Relaxed structures: CdGa2S4

The amount of Si in CdGa2S4 was varied, by putting it in place of one Ga atom (site 2 of 2) in cells of 35 and 14 atoms. In each cell the atoms and the lattice relaxed.

CdGa2S4 (I-4), relaxed in PBEsol (GPAW):
{"group": "I-4", "cell": {"a": 5.52, "c": 10.272}, "sites": [["Cd", "2a", 0, 0, 0], ["Ga", "2b", 0, 0, 0.5], ["Ga", "2d", 0, 0.5, 0.75], ["S", "8g", 0.2283, 0.7617, 0.3625]]}

Si substituting for Ga (site 2 of 2) in CdGa2S4 (I-4), 10% Si, relaxed in PBEsol (GPAW):
{"group": "I-4", "cell": {"a": 12.396, "c": 10.267}, "sites": [["Cd", "2a", 0, 0, 0], ["Cd", "8g", 0.1028, 0.6977, 0.5044], ["Ga", "2c", 0, 0.5, 0.25], ["Ga", "8g", 0.0956, 0.201, 0.7495], ["Ga", "8g", 0.0991, 0.7009, 0.0013], ["S", "8g", 0.042, 0.343, 0.1391], ["S", "8g", 0.0443, 0.8668, 0.3742], ["S", "8g", 0.0586, 0.8422, 0.8619], ["S", "8g", 0.0592, 0.3569, 0.6361], ["S", "8g", 0.238, 0.746, 0.1418], ["Si", "2b", 0, 0, 0.5]]}

Si substituting for Ga (site 2 of 2) in CdGa2S4 (I-4), 25% Si, relaxed in PBEsol (GPAW):
14
Lattice="-2.7557 -2.7421 -4.8539 -2.7557 -2.7421 4.8539 -5.9213 5.8934 0" pbc="T T T"
Ga -5.716 0.205 -4.84
S -4.061 -1.454 -1.239
S -7.372 1.863 -1.239
Si -2.756 -2.742 -0.072
Cd -5.716 0.205 -0.142
S -1.574 -1.498 1.272
S -9.858 1.907 1.272
S -7.201 -1.208 1.41
S -4.231 1.617 1.41
Ga -2.906 0.057 2.422
Ga -8.527 0.352 2.422
S -4.398 -1.22 3.579
S -7.035 1.629 3.579
Cd -2.756 -2.742 4.726
